Relaxed structures: PtNiSi

Films of PtNiSi with (11-20) faces were cut to different thicknesses. Each has the bulk's composition, and bare surfaces. Indices refer to the conventional cell of the ordered crystal (P3m1). The in-plane lattice was held at the bulk's, and all atoms relaxed.

The (11-20) surface of PtNiSi (P3m1), 3.9 Å film, relaxed in PBE:
12
Lattice="6.2804 0 0 0 6.7467 0 0 0 14.9459" pbc="T T F"
Pt 2.588 0.966 6.268
Ni 1.4 3.415 6.267
Si 5.406 3.4 6.569
Pt 4.3 5.501 6.709
Si 1.875 5.573 6.75
Ni 0.132 1.385 6.873
Ni 0.132 4.758 8.073
Pt 4.3 2.128 8.237
Si 1.875 2.2 8.196
Si 5.406 0.027 8.377
Ni 1.4 0.042 8.679
Pt 2.588 4.339 8.678

The (11-20) surface of PtNiSi (P3m1), 5.8 Å film, relaxed in PBE:
18
Lattice="6.2804 0 0 0 6.7467 0 0 0 16.8918" pbc="T T F"
Pt 2.665 1.115 6.503
Ni 1.272 3.444 6.509
Si 2.069 5.596 6.464
Si 5.301 3.38 6.574
Pt 4.495 5.627 6.551
Ni 0.03 1.315 6.813
Si 1.671 2.169 8.446
Pt 4.402 2.192 8.446
Pt 2.774 4.367 8.446
Ni 6.198 4.495 8.446
Ni 1.331 6.577 8.446
Si 5.343 6.713 8.446
Ni 0.03 1.315 10.079
Si 5.301 3.38 10.318
Pt 4.495 5.627 10.341
Pt 2.665 1.115 10.388
Ni 1.272 3.444 10.383
Si 2.069 5.596 10.428

The (11-20) surface of PtNiSi (P3m1), 7.8 Å film, relaxed in PBE:
24
Lattice="6.2804 0 0 0 6.7467 0 0 0 18.8378" pbc="T T F"
Ni 1.369 3.441 6.445
Pt 2.705 1.089 6.462
Si 2.012 5.615 6.521
Si 5.41 3.423 6.564
Pt 4.47 5.612 6.555
Ni 0.067 1.323 6.83
Si 1.781 2.172 8.355
Pt 4.441 2.257 8.436
Si 5.266 6.735 8.448
Pt 2.734 4.432 8.516
Ni 6.166 4.503 8.5
Ni 1.26 6.625 8.508
Pt 2.734 1.059 10.322
Ni 6.166 1.13 10.337
Ni 1.26 3.252 10.33
Si 5.266 3.361 10.39
Pt 4.441 5.63 10.402
Si 1.781 5.545 10.483
Ni 0.067 4.696 12.007
Si 5.41 0.049 12.274
Si 2.012 2.241 12.317
Pt 4.47 2.239 12.283
Ni 1.369 0.067 12.392
Pt 2.705 4.463 12.376
